Relaxed structures: CsCl

In CsCl, one Cl atom in 16 was replaced by Se or Br. All runs used one cell of 32 atoms, in which the atoms and the lattice relaxed.

CsCl (Pm-3m), relaxed in LDA (GPAW):
{"group": "Pm-3m", "cell": {"a": 3.967}, "sites": [["Cl", "1b", 0.5, 0.5, 0.5], ["Cs", "1a", 0, 0, 0]]}

Se substituting for Cl in CsCl (Pm-3m), 1 in 16, spin-polarized, relaxed in LDA (GPAW):
{"group": "Fm-3m", "cell": {"a": 15.922}, "sites": [["Cl", "4b", 0, 0, 0.5], ["Cl", "8c", 0.25, 0.25, 0.25], ["Cl", "24d", 0, 0.25, 0.25], ["Cl", "24e", 0, 0, 0.2503], ["Cs", "32f", 0.1246, 0.1246, 0.3754], ["Cs", "32f", 0.127, 0.127, 0.127], ["Se", "4a", 0, 0, 0]]}

Br substituting for Cl in CsCl (Pm-3m), 1 in 16, relaxed in LDA (GPAW):
{"group": "Fm-3m", "cell": {"a": 15.915}, "sites": [["Br", "4a", 0, 0, 0], ["Cl", "4b", 0, 0, 0.5], ["Cl", "8c", 0.25, 0.25, 0.25], ["Cl", "24d", 0, 0.25, 0.25], ["Cl", "24e", 0, 0, 0.2504], ["Cs", "32f", 0.1247, 0.1247, 0.3753], ["Cs", "32f", 0.1266, 0.1266, 0.1266]]}
